Relaxed structures: FePtNi2

Films of FePtNi2 with (110) faces were cut to different thicknesses. Each has the bulk's composition, and bare surfaces. Indices refer to the conventional cell of the ordered crystal (Pmmm). On the tetragonal axes of the simpler crystal in which Fe and Pt aren't told apart, (110) is of the type {101}. The in-plane lattice was held at the bulk's, and all atoms relaxed.

FePtNi2 (Pmmm), spin-polarized, relaxed in PBE (VASP):
{"group": "Pmmm", "cell": {"a": 2.641, "b": 3.564, "c": 5.304}, "sites": [["Fe", "1a", 0, 0, 0], ["Ni", "2t", 0.5, 0.5, 0.2344], ["Pt", "1c", 0, 0, 0.5]]}

The (110) surface of FePtNi2 (Pmmm), 4.2 Å film, spin-polarized, relaxed in PBE (VASP):
8
Lattice="5.304 0 0 0 4.4362 0 0 0 15.1237" pbc="T T F"
Fe 0 2.88 6.547
Pt 2.652 2.866 6.45
Ni 1.274 0.652 6.595
Ni 4.03 0.652 6.595
Ni 1.274 3.503 8.529
Ni 4.03 3.503 8.529
Fe 0 1.275 8.577
Pt 2.652 1.289 8.674

The (110) surface of FePtNi2 (Pmmm), 6.4 Å film, spin-polarized, relaxed in PBE (VASP):
12
Lattice="5.304 0 0 0 4.4362 0 0 0 17.2475" pbc="T T F"
Pt 2.652 2.853 6.47
Ni 1.281 0.621 6.575
Ni 4.023 0.621 6.575
Fe 0 2.863 6.561
Fe 0 1.291 8.624
Pt 2.652 1.291 8.624
Ni 1.241 3.509 8.624
Ni 4.063 3.509 8.624
Ni 1.281 1.962 10.672
Ni 4.023 1.962 10.672
Fe 0 4.156 10.687
Pt 2.652 4.166 10.778

The (110) surface of FePtNi2 (Pmmm), 8.5 Å film, spin-polarized, relaxed in PBE (VASP):
16
Lattice="5.304 0 0 0 4.4362 0 0 0 19.3712" pbc="T T F"
Fe 0 2.847 6.546
Pt 2.652 2.826 6.464
Ni 1.27 0.6 6.586
Ni 4.034 0.6 6.586
Fe 0 1.266 8.63
Pt 2.652 1.28 8.631
Ni 1.24 3.474 8.619
Ni 4.064 3.474 8.619
Fe 0 4.18 10.742
Pt 2.652 4.166 10.74
Ni 1.24 1.972 10.753
Ni 4.064 1.972 10.753
Ni 1.27 0.409 12.785
Ni 4.034 0.409 12.785
Fe 0 2.599 12.825
Pt 2.652 2.62 12.908
